Relaxed structures: ZnSnP2

The amount of Te in ZnSnP2 was varied, by putting it in place of one Zn atom in cells of 40 and 16 atoms. In each cell the atoms and the lattice relaxed.

ZnSnP2 (I-42d), relaxed in r2SCAN+D3(BJ)-ATM (our DFT code):
{"group": "I-42d", "cell": {"a": 5.628, "c": 11.282}, "sites": [["P", "8d", 0.2278, 0.75, 0.125], ["Sn", "4b", 0, 0, 0.5], ["Zn", "4a", 0, 0, 0]]}

Te substituting for Zn in ZnSnP2 (I-42d), 10% Te, relaxed in HSE06 (our DFT code):
40
Lattice="-2.8844 8.6081 5.7437 -8.5654 -2.8092 5.6978 8.5725 2.8522 5.7295" pbc="T T T"
Te 0.433 2.366 2.433
Sn -2.882 -0.02 2.872
P -4.227 1.572 4.266
P -1.469 4.267 4.35
P 1.689 1.357 4.558
Sn -5.657 0.042 5.661
Zn -2.87 2.962 5.739
Zn 2.905 2.974 5.844
Sn -0.099 5.769 5.767
P 7.002 4.052 6.845
P -7.113 1.652 6.961
P 4.173 1.422 7.177
P -1.548 1.5 7.158
P -4.211 4.372 7.177
P 1.479 4.361 7.177
P -1.549 7.237 7.209
Zn -2.886 0.09 8.576
Sn -0.014 2.907 8.586
Sn -5.759 3.009 8.618
Zn 2.867 5.715 8.602
Zn -2.873 5.793 8.593
Sn 0.052 8.572 8.623
P -4.35 1.425 9.97
P 1.434 1.392 9.99
P -1.457 4.439 10
P 1.469 7.039 10.039
P -4.288 7.12 10.041
P 4.206 10.13 9.991
P -7.207 4.485 10.056
Sn -2.962 2.967 11.387
Zn -0.104 5.838 11.407
Zn -5.741 5.806 11.461
Sn -2.912 8.609 11.549
Sn 2.825 8.627 11.47
P -4.418 4.365 12.879
P -1.393 7.17 12.936
P -7.056 7.251 12.888
Zn -0.056 8.62 14.319
Sn -2.91 5.747 14.372
Zn -2.838 8.56 17.059

Te substituting for Zn in ZnSnP2 (I-42d), 10% Te, relaxed in PBEsol (our DFT code):
40
Lattice="-2.8471 8.5403 5.7205 -8.4702 -2.7895 5.6707 8.481 2.8344 5.709" pbc="T T T"
Te 0.424 2.335 2.415
Sn -2.852 -0.021 2.871
P -4.178 1.605 4.254
P -1.393 4.162 4.309
P 1.67 1.378 4.582
Sn -5.599 0.045 5.643
Zn -2.825 2.94 5.708
Sn -0.091 5.724 5.749
Zn 2.879 2.968 5.834
P 6.947 3.993 6.785
P -7.075 1.673 6.905
P -1.579 1.494 7.137
P -4.116 4.335 7.137
P 4.092 1.418 7.151
P 1.506 4.338 7.162
P -1.568 7.182 7.18
Zn -2.85 0.086 8.546
Sn -0.012 2.884 8.552
Sn -5.693 2.987 8.578
Zn -2.843 5.747 8.553
Zn 2.84 5.678 8.58
Sn 0.043 8.529 8.585
P 1.428 1.346 9.945
P -4.298 1.372 9.927
P 4.177 10.074 9.946
P -1.441 4.448 9.953
P -7.12 4.49 10.022
P -4.231 7.023 10.004
P 1.45 6.964 9.993
Sn -2.933 2.952 11.332
Zn -0.112 5.816 11.345
Zn -5.671 5.765 11.416
Sn 2.798 8.562 11.424
Sn -2.885 8.533 11.525
P -4.406 4.332 12.827
P -6.929 7.201 12.834
P -1.331 7.111 12.894
Sn -2.856 5.676 14.314
Zn -0.041 8.552 14.263
Zn -2.782 8.477 16.969

Te substituting for Zn in ZnSnP2 (I-42d), 10% Te, relaxed in r2SCAN (our DFT code):
40
Lattice="-2.8725 8.582 5.7449 -8.53 -2.8034 5.703 8.5339 2.8437 5.7288" pbc="T T T"
Te 0.432 2.369 2.428
Sn -2.862 -0.017 2.88
P -4.206 1.595 4.265
P -1.464 4.228 4.372
P 1.677 1.364 4.587
Sn -5.63 0.043 5.657
Zn -2.865 2.946 5.753
Sn -0.096 5.751 5.775
Zn 2.892 2.961 5.852
P 6.989 4.029 6.827
P -7.099 1.672 6.934
P 4.139 1.42 7.185
P -1.573 1.491 7.169
P 1.498 4.347 7.184
P -4.172 4.356 7.183
P -1.57 7.215 7.209
Zn -2.879 0.084 8.582
Sn -0.017 2.896 8.589
Sn -5.74 2.997 8.622
Zn 2.853 5.702 8.606
Zn -2.864 5.776 8.595
Sn 0.039 8.561 8.621
P -4.339 1.39 9.976
P 1.427 1.36 9.989
P -1.455 4.449 10.001
P 1.455 7.006 10.03
P -4.268 7.072 10.049
P 4.188 10.11 9.983
P -7.178 4.491 10.067
Sn -2.956 2.957 11.385
Zn -0.108 5.833 11.396
Zn -5.718 5.787 11.468
Sn 2.811 8.598 11.471
Sn -2.905 8.573 11.569
P -4.424 4.348 12.883
P -1.361 7.14 12.946
P -7.005 7.23 12.89
Zn -0.053 8.592 14.324
Sn -2.891 5.714 14.377
Zn -2.827 8.519 17.049

Te substituting for Zn in ZnSnP2 (I-42d), 10% Te, relaxed in r2SCAN+D3(BJ)-ATM (our DFT code):
40
Lattice="-2.8578 8.5484 5.7232 -8.4926 -2.7917 5.6771 8.5008 2.834 5.7103" pbc="T T T"
Te 0.425 2.35 2.417
Sn -2.85 -0.017 2.869
P -4.186 1.593 4.249
P -1.442 4.203 4.347
P 1.676 1.365 4.576
Sn -5.607 0.045 5.636
Zn -2.847 2.936 5.728
Zn 2.885 2.956 5.834
Sn -0.092 5.73 5.754
P 6.956 4.009 6.795
P -7.076 1.665 6.91
P -1.566 1.489 7.142
P 4.122 1.416 7.16
P -4.15 4.339 7.152
P 1.497 4.333 7.16
P -1.562 7.188 7.182
Zn -2.864 0.084 8.549
Sn -0.014 2.886 8.557
Sn -5.715 2.986 8.587
Zn 2.845 5.681 8.577
Zn -2.85 5.753 8.56
Sn 0.042 8.529 8.59
P -4.317 1.384 9.933
P 4.177 10.071 9.945
P 1.426 1.356 9.951
P -1.445 4.436 9.961
P -7.143 4.479 10.027
P -4.244 7.044 10.01
P 1.453 6.978 9.995
Sn -2.942 2.95 11.338
Zn -5.689 5.768 11.423
Zn -0.107 5.813 11.354
Sn 2.803 8.567 11.43
Sn -2.889 8.543 11.526
P -4.404 4.333 12.832
P -6.968 7.204 12.839
P -1.349 7.114 12.897
Sn -2.87 5.688 14.32
Zn -0.047 8.56 14.271
Zn -2.807 8.484 16.981

Te substituting for Zn in ZnSnP2 (I-42d), 10% Te, relaxed in LDA (CP2K):
40
Lattice="-2.8192 8.4665 5.6576 -8.3956 -2.7684 5.6085 8.409 2.8114 5.6497" pbc="T T T"
Te 0.405 2.323 2.404
Sn -2.831 -0.026 2.84
P -4.144 1.577 4.208
P -1.382 4.138 4.261
P 1.664 1.355 4.544
Sn -5.552 0.046 5.587
Zn -2.798 2.907 5.644
Sn -0.084 5.672 5.683
Zn 2.86 2.945 5.775
P 6.868 3.945 6.708
P -7 1.673 6.828
P 4.065 1.401 7.077
P -1.554 1.479 7.06
P -4.082 4.298 7.056
P 1.486 4.3 7.086
P -1.536 7.116 7.1
Zn -2.824 0.084 8.455
Sn -0.008 2.858 8.46
Sn -5.637 2.964 8.482
Zn 2.819 5.629 8.487
Zn -2.812 5.696 8.459
Sn 0.046 8.458 8.491
P 1.418 1.344 9.84
P -4.258 1.371 9.819
P -1.425 4.397 9.847
P 4.146 9.98 9.838
P -7.053 4.441 9.912
P 1.441 6.917 9.881
P -4.189 6.97 9.894
Sn -2.902 2.92 11.212
Zn -0.108 5.769 11.219
Zn -5.616 5.713 11.293
Sn 2.781 8.489 11.301
Sn -2.854 8.459 11.4
P -4.353 4.29 12.689
P -6.872 7.138 12.694
P -1.327 7.049 12.755
Zn -0.038 8.476 14.112
Sn -2.827 5.626 14.157
Zn -2.748 8.399 16.787

Te substituting for Zn in ZnSnP2 (I-42d), 25% Te, relaxed in HSE06 (our DFT code):
16
Lattice="3.0342 2.8394 -5.8178 2.7644 2.9789 5.7503 5.6612 -5.6741 -0.1974" pbc="T T T"
P 7.316 -1.584 -4.672
P 4.448 1.5 -4.404
Zn 3.038 0.003 -3.045
Te 7.888 -0.132 -2.644
P 4.439 -1.373 -1.662
P 10.015 -1.151 -1.724
P 1.65 1.328 -1.546
P 6.598 2.051 -0.95
Sn 2.899 -2.697 -0.138
Zn 5.82 -0.13 -0.114
Zn 0.187 0.051 -0.115
Sn 3.033 2.901 -0.085
P 7.122 -1.561 1.227
P 4.517 1.44 1.334
Sn 8.529 0 2.567
Sn 2.8 0.28 2.753

Te substituting for Zn in ZnSnP2 (I-42d), 25% Te, relaxed in PBEsol (our DFT code):
16
Lattice="3.004 2.7731 -5.8033 2.7244 2.9282 5.7388 5.6096 -5.577 -0.212" pbc="T T T"
P 7.301 -1.561 -4.691
P 4.368 1.456 -4.41
Zn 3.025 -0.008 -3.058
Te 7.739 -0.036 -2.598
P 4.419 -1.334 -1.692
P 9.912 -1.062 -1.707
P 1.657 1.251 -1.562
P 6.47 1.976 -0.915
Sn 2.88 -2.651 -0.157
Zn 5.761 -0.21 -0.097
Zn 0.192 0.066 -0.125
Sn 3.01 2.842 -0.093
P 6.997 -1.639 1.263
P 4.535 1.388 1.305
Sn 8.45 -0.024 2.523
Sn 2.745 0.318 2.74

Te substituting for Zn in ZnSnP2 (I-42d), 25% Te, relaxed in r2SCAN (our DFT code):
16
Lattice="3.0384 2.7919 -5.8577 2.7422 2.9693 5.7959 5.6609 -5.6361 -0.2309" pbc="T T T"
P 7.342 -1.625 -4.784
P 4.418 1.451 -4.453
Zn 3.035 -0.012 -3.058
Te 7.891 -0.101 -2.678
P 4.449 -1.338 -1.682
P 10.031 -1.136 -1.732
P 1.65 1.293 -1.56
P 6.703 1.882 -1.069
Sn 2.915 -2.676 -0.145
Zn 0.187 0.054 -0.128
Sn 3.001 2.888 -0.079
Zn 5.736 -0.112 -0.047
P 7.087 -1.549 1.214
P 4.489 1.434 1.369
Sn 8.519 0.016 2.555
Sn 2.744 0.288 2.781

Te substituting for Zn in ZnSnP2 (I-42d), 25% Te, relaxed in r2SCAN+D3(BJ)-ATM (our DFT code):
16
Lattice="3.0288 2.7664 -5.8374 2.723 2.9571 5.7774 5.6285 -5.5953 -0.2427" pbc="T T T"
P 7.321 -1.618 -4.775
P 4.402 1.434 -4.441
Zn 3.028 -0.016 -3.057
Te 7.823 -0.074 -2.678
P 4.435 -1.335 -1.688
P 9.964 -1.102 -1.744
P 1.656 1.275 -1.558
P 6.648 1.884 -1.049
Sn 2.905 -2.657 -0.153
Zn 0.189 0.055 -0.132
Sn 2.995 2.868 -0.082
Zn 5.705 -0.127 -0.048
P 7.046 -1.561 1.212
P 4.473 1.419 1.364
Sn 8.475 0.014 2.532
Sn 2.716 0.304 2.769

Te substituting for Zn in ZnSnP2 (I-42d), 25% Te, relaxed in LDA (CP2K):
16
Lattice="2.9771 2.7386 -5.7412 2.7054 2.9215 5.6946 5.5732 -5.5461 -0.221" pbc="T T T"
P 7.238 -1.585 -4.674
P 4.341 1.423 -4.364
Zn 2.992 -0.018 -3.019
Te 7.696 -0.03 -2.581
P 4.389 -1.328 -1.672
P 9.863 -1.095 -1.685
P 1.64 1.255 -1.54
P 6.48 1.922 -0.941
Sn 2.868 -2.637 -0.157
Zn 5.683 -0.191 -0.063
Zn 0.189 0.055 -0.131
Sn 2.969 2.828 -0.077
P 6.954 -1.608 1.257
P 4.469 1.388 1.315
Sn 8.395 -0.012 2.507
Sn 2.71 0.303 2.717
